Computed properties of V6RuCo (Pm-3)

The starting structure is a calculated one, made by putting other elements into a structure from the Materials Project or the Crystallography Open Database and relaxing it with the learned potential PET-OMat.

We optimised the atoms and lattice with plane-wave r2SCAN in VASP, keeping the symmetry. For comparison we relaxed it with PBEsol (VASP) and the machine-learned potential PET-OMat-S.

Computing times, on virtual CPUs of a shared AMD EPYC server
Method | k-points | One run
r2SCAN (VASP) | 8×8×8 | not given
r2SCAN (GPAW) | 8×8×8 | 2.7 min on 8 CPUs
PBEsol (VASP) | 8×8×8 | not given
MS1 (VASP) | 8×8×8 | not given
PET-OMat-S | n/a | under 1 s on 1 CPU
One run is the wall time to compute the 8-atom cell from scratch, at fixed geometry with those k-points, plus any analysis of its bands, orbitals and charges, which differs between methods.

The properties listed below are for a state with no moment on Co. The density of states is a broadened average over interpolated bands, and can be 20% or more from the value at the Fermi level itself. The k-mesh alone can make changes of about 3% in the density of states, so its trend here is hardly resolved.

Property | Method and value
Formation energy (eV/atom) | r2SCAN gives −0.220, PBEsol gives −0.230, PET-OMat-S gives −0.214
Volume per atom (Å³) | r2SCAN gives 12.90, PBEsol gives 12.64, PET-OMat-S gives 13.10
Bulk modulus (GPa) | PBEsol gives 236, PET-OMat-S gives 211
Density of states at E_F (states/eV per atom) | r2SCAN gives 0.77, PBEsol gives 0.88
Shear modulus (GPa) | PBEsol gives 105, PET-OMat-S gives 90
Debye temperature from elasticity (K) | PBEsol gives 529, PET-OMat-S gives 494
Highest phonon at Γ (cm⁻¹) | PBEsol gives 366, PET-OMat-S gives 349

It has no band gap in r2SCAN, and the states at the Fermi level are mainly V d.

At 0 K, PBEsol finds no imaginary vibration at the zone centre.

Cubic, Pm-3 (No. 200), with a = 4.690 Å
V 6f (0, 1/2, 0.247)
Co 1a (0, 0, 0)
Ru 1b (1/2, 1/2, 1/2)